Trigonal Ni2Ti2P3F3 from first principles

This crystal was derived from Ni2Ti2N3F3 (R3; itself made from NiTiO3 by substitution) by replacing N by P.

VASP relaxed the cell in PBE, with PBE PAW potentials (F, P, Ti_sv, Ni), a 520 eV cutoff, Gaussian smearing of 0.1 eV.

Computing times, on virtual CPUs of a shared server
Method | k-points | One run
PBE (VASP) | 7×7×7 | 1.9 min on 8 CPUs
One run is the wall time to compute the 10-atom cell from scratch, at fixed geometry with those k-points, plus any analysis of its bands, orbitals and charges, which differs between methods.

An atom moved by 0.9 Å as the cell relaxed, so its bonds may not be those that it was built with. The cell's proportions changed by 30% as it relaxed. A machine-learned potential finds that this structure, once disturbed, distorts and gains at least 117 meV per atom. The density of states is a broadened average over interpolated bands, and can be 20% or more from the value at the Fermi level itself. The properties listed below are for a state with no moment on Ni. The formation energy's elemental references include orthorhombic P.

Property | PBE
Formation energy (eV/atom) | −1.324
Volume per atom (Å³) | 17.51
Density of states at E_F (states/eV per atom) | 0.68

It has no band gap in PBE, and the states at the Fermi level are mainly Ti d and Ni d. The machine-learned potential MACE-MPA-0 has no result, as it relaxes the crystal to another structure.

The crystal is trigonal (R3). Its primitive cell in JSON:
{"lattice_angstrom": [[-2.7275, -1.5747, -6.795], [0.0, 3.1495, -6.795], [2.7275, -1.5747, -6.795]], "species": ["P", "P", "P", "F", "F", "F", "Ti", "Ti", "Ni", "Ni"], "fractional": [[0.7864, 0.0926, 0.3691], [0.0926, 0.3691, 0.7864], [0.3691, 0.7864, 0.0926], [0.1622, 0.94, 0.567], [0.94, 0.567, 0.1622], [0.567, 0.1622, 0.94], [0.8334, 0.8334, 0.8334], [0.1723, 0.1723, 0.1723], [0.3691, 0.3691, 0.3691], [0.7079, 0.7079, 0.7079]]}